Computed properties of PbSn2MgTe4 (P2/m)

PbSn2MgTe4 was modelled from PbSn2HgS4 (P2/m) by replacing Hg by Mg, then replacing S by Te.

r2SCAN: meta-GGA DFT (VASP), gave the structure
HSE06: hybrid DFT (VASP), at the r2SCAN geometry
PBEsol: plane-wave DFT (VASP), relaxed for itself
PET-OMat-S: machine-learned potential, relaxed for itself

Computing times, on virtual CPUs of a shared Intel Xeon server
Method | k-points | One run
r2SCAN (VASP) | 4×6×4 | 5.1 min on 1 CPU
PBEsol (VASP) | 4×6×4 | 2.3 min on 1 CPU
revTPSS (VASP) | 4×6×4 | 3.8 min on 1 CPU
HSE06 (VASP) | 2×3×2 | 2.1 min on 4 CPUs
HSEsol (VASP) | 2×3×2 | 2.3 min on 4 CPUs
PET-OMat-S | n/a | under 1 s on 1 CPU
One run is the wall time to compute the 8-atom cell from scratch, at fixed geometry with those k-points, plus any analysis of its bands, orbitals and charges, which differs between methods.

Spin-orbit coupling is left out of the properties listed below, though the crystal holds Pb and Te.

data_PbSn2MgTe4
_symmetry_space_group_name_H-M 'P2/m'
_symmetry_Int_Tables_number 10
_cell_length_a 7.717
_cell_length_b 4.478
_cell_length_c 7.771
_cell_angle_alpha 90
_cell_angle_beta 109.35
_cell_angle_gamma 90
loop_
_atom_site_label
_atom_site_fract_x
_atom_site_fract_y
_atom_site_fract_z
Te1 0.2387 0 0.7333
Te2 0.2469 0.5 0.2639
Sn1 0.5 0.5 0
Sn2 0.5 0 0.5
Mg1 0 0.5 0.5
Pb1 0 0 0

Mg has 6 Te at 3.05 to 3.08 Å; Sn has 6 Te at 3.13 to 3.27 Å.

Band gap (eV): r2SCAN gives 0.12, HSE06 gives 0.27, PBEsol gives 0.00
Formation energy (eV/atom): r2SCAN gives −0.472, PBEsol gives −0.418, PET-OMat-S gives −0.434
Volume per atom (Å³): r2SCAN gives 31.68, PBEsol gives 30.53, PET-OMat-S gives 32.15
Bulk modulus (GPa): PET-OMat-S gives 40

At 0 K, PET-OMat-S finds no imaginary vibration in a supercell of 16 atoms.